Crystal record: ScGaAl2O6 (R32)

ScGaAl2O6 was derived from ScGaAl2O6 (R3; itself made from Al2O3 by substitution) by rearranging the Sc and Ga atoms into a pattern of space group R32.

PBEsol: plane-wave DFT (VASP), gave the structure
HSE03: hybrid DFT (VASP), at the PBEsol geometry
SevenNet-l3i5: machine-learned potential, relaxed for itself
r2SCAN: meta-GGA DFT (GPAW), at the PBEsol geometry

Computing times, on virtual CPUs of a shared server
Method | k-points | One run
PBEsol (VASP) | 5×5×5 | not given
r2SCAN (GPAW) | 5×5×5 | 39 min on 8 CPUs
HSE03 (VASP) | 3×3×3 | not given
SevenNet-l3i5 | n/a | 2.1 s on 1 CPU
One run is the wall time to compute the 20-atom cell from scratch, at fixed geometry with those k-points, plus any analysis of its bands, orbitals and charges, which differs between methods.

data_ScGaAl2O6
_symmetry_space_group_name_H-M 'R32'
_symmetry_Int_Tables_number 155
_cell_length_a 4.984
_cell_length_b 4.984
_cell_length_c 26.779
_cell_angle_alpha 90
_cell_angle_beta 90
_cell_angle_gamma 120
loop_
_atom_site_label
_atom_site_fract_x
_atom_site_fract_y
_atom_site_fract_z
O1 0.3716 0.0559 0.0822
O2 0 0.6813 0
O3 0 0.6755 0.5
Al1 0 0 0.3012
Al2 0 0 0.1981
Sc1 0 0 0.4453
Ga1 0 0 0.0512

Sc has 6 O at 2.02 to 2.18 Å; Al has 6 O at 1.88 to 2.02 Å; Ga has 6 O at 1.92 to 2.10 Å.

Band gap (eV): PBEsol gives 4.65, HSE03 gives 6.29, r2SCAN gives 5.44
Formation energy (eV/atom): PBEsol gives −2.924, SevenNet-l3i5 gives −2.795
Volume per atom (Å³): PBEsol gives 9.60, SevenNet-l3i5 gives 9.86
Bulk modulus (GPa): SevenNet-l3i5 gives 208
Harmonic-mean electron mass (m_e): PBEsol gives 0.496

In PBEsol the gap is indirect; the valence edge is mainly O p.

At 0 K, SevenNet-l3i5 finds no imaginary vibration in a supercell of 80 atoms. In PBEsol another ordering, of space group R3, lies 2 meV/atom lower.